Relaxed structures: In2GaPAs2

One point defect at a time was put into In2GaPAs2: Ga-on-In antisite (next to 2 As and 2 P); O interstitial. The perfect cell has 24 atoms. Its lattice was held, and the atoms relaxed.

A neutral Ga-on-In antisite (next to 2 As and 2 P) in In2GaPAs2 (P-4m2), 24-atom cell, relaxed in PBEsol (VASP):
24
Lattice="-4.1445 4.1445 0 -4.1445 -4.1445 0 4.1445 0 17.7008" pbc="T T T"
As -8.183 0 0.101
As -4.25 0 0.101
Ga -6.217 0 1.595
In -2.072 0 1.557
P -2.072 -2.161 2.963
P -2.072 2.161 2.963
Ga -4.145 -2.072 4.244
Ga -4.145 2.072 4.244
As -4.114 0 5.62
As -0.03 0 5.62
In -6.217 0 7.195
In -2.072 0 7.265
As -2.072 -2.093 8.831
As -2.072 2.093 8.831
In 0 -2.072 10.432
In 0 2.072 10.432
As -4.136 0 12.042
As -0.009 0 12.042
Ga -2.072 0 13.434
Ga 2.072 0 13.403
P -2.072 -2.09 14.696
P -2.072 2.09 14.696
In 0 -2.072 16.202
In 0 2.072 16.202

A neutral O interstitial in In2GaPAs2 (P-4m2), 24-atom cell, relaxed in PBEsol (VASP):
25
Lattice="-4.1445 4.1445 0 -4.1445 -4.1445 0 4.1445 0 17.7008" pbc="T T T"
In -2.178 -0.005 1.449
In -6.274 0.059 1.55
P -2.4 2.065 2.894
P -2.094 -2.013 3.025
O -1.365 1.868 4.081
Ga -4.265 2.129 4.289
Ga -3.769 -2.06 4.655
As 0.28 -0.08 5.807
As -3.916 0.123 5.759
In -1.831 0.086 7.319
In -5.946 -0.076 7.378
As -1.982 -2.054 8.827
As -1.919 2.058 8.987
In 0.057 -2.067 10.427
In 0.169 2.071 10.501
As -4.087 0.021 12.037
As 0.059 -0.019 12.038
Ga -2.024 0.02 13.374
Ga 2.117 -0.02 13.37
P -2.064 -2.076 14.589
P -2.04 2.076 14.638
In -0.008 -2.095 16.057
In 0.034 2.077 16.098
As -0.101 -0.024 17.617
As 4.102 0.009 17.666
